Relaxed structures: Hf2Zr7

In Hf2Zr7, one Zr atom in 21 (11-fold site) was replaced by Ti, Nb or Ta. All runs used one cell of 27 atoms, in which the atoms and the lattice relaxed.

Ti substituting for Zr (11-fold site) in Hf2Zr7 (P-62m), 1 in 21, relaxed in r2SCAN:
{"group": "P-62m", "cell": {"a": 8.705, "c": 9.427}, "sites": [["Hf", "2d", "1/3", "2/3", 0.5], ["Hf", "4h", "1/3", "2/3", 0.1657], ["Ti", "1a", 0, 0, 0], ["Zr", "2e", 0, 0, 0.3305], ["Zr", "3f", 0, 0.6561, 0], ["Zr", "3g", 0, 0.3193, 0.5], ["Zr", "6i", 0, 0.3155, 0.1654], ["Zr", "6i", 0, 0.6496, 0.3334]]}

Ti substituting for Zr (11-fold site) in Hf2Zr7 (P-62m), 1 in 21, relaxed in PBEsol:
{"group": "P-62m", "cell": {"a": 8.589, "c": 9.292}, "sites": [["Hf", "2d", "1/3", "2/3", 0.5], ["Hf", "4h", "1/3", "2/3", 0.1656], ["Ti", "1a", 0, 0, 0], ["Zr", "2e", 0, 0, 0.3301], ["Zr", "3f", 0, 0.6561, 0], ["Zr", "3g", 0, 0.319, 0.5], ["Zr", "6i", 0, 0.3156, 0.1652], ["Zr", "6i", 0, 0.6493, 0.3334]]}

Nb substituting for Zr (11-fold site) in Hf2Zr7 (P-62m), 1 in 21, relaxed in r2SCAN:
{"group": "P-62m", "cell": {"a": 8.72, "c": 9.388}, "sites": [["Hf", "2d", "1/3", "2/3", 0.5], ["Hf", "4h", "1/3", "2/3", 0.1657], ["Nb", "1a", 0, 0, 0], ["Zr", "2e", 0, 0, 0.3273], ["Zr", "3f", 0, 0.657, 0], ["Zr", "3g", 0, 0.3191, 0.5], ["Zr", "6i", 0, 0.32, 0.1659], ["Zr", "6i", 0, 0.6512, 0.3335]]}

Nb substituting for Zr (11-fold site) in Hf2Zr7 (P-62m), 1 in 21, relaxed in PBEsol:
{"group": "P-62m", "cell": {"a": 8.604, "c": 9.258}, "sites": [["Hf", "2d", "1/3", "2/3", 0.5], ["Hf", "4h", "1/3", "2/3", 0.1658], ["Nb", "1a", 0, 0, 0], ["Zr", "2e", 0, 0, 0.3272], ["Zr", "3f", 0, 0.6566, 0], ["Zr", "3g", 0, 0.3189, 0.5], ["Zr", "6i", 0, 0.3194, 0.1657], ["Zr", "6i", 0, 0.6507, 0.3335]]}

Ta substituting for Zr (11-fold site) in Hf2Zr7 (P-62m), 1 in 21, relaxed in r2SCAN:
{"group": "P-62m", "cell": {"a": 8.719, "c": 9.392}, "sites": [["Hf", "2d", "1/3", "2/3", 0.5], ["Hf", "4h", "1/3", "2/3", 0.1657], ["Ta", "1a", 0, 0, 0], ["Zr", "2e", 0, 0, 0.3279], ["Zr", "3f", 0, 0.6563, 0], ["Zr", "3g", 0, 0.3197, 0.5], ["Zr", "6i", 0, 0.3178, 0.1652], ["Zr", "6i", 0, 0.6509, 0.3337]]}

Ta substituting for Zr (11-fold site) in Hf2Zr7 (P-62m), 1 in 21, relaxed in PBEsol:
{"group": "P-62m", "cell": {"a": 8.603, "c": 9.261}, "sites": [["Hf", "2d", "1/3", "2/3", 0.5], ["Hf", "4h", "1/3", "2/3", 0.1658], ["Ta", "1a", 0, 0, 0], ["Zr", "2e", 0, 0, 0.3279], ["Zr", "3f", 0, 0.6559, 0], ["Zr", "3g", 0, 0.3194, 0.5], ["Zr", "6i", 0, 0.3175, 0.1652], ["Zr", "6i", 0, 0.6505, 0.3337]]}
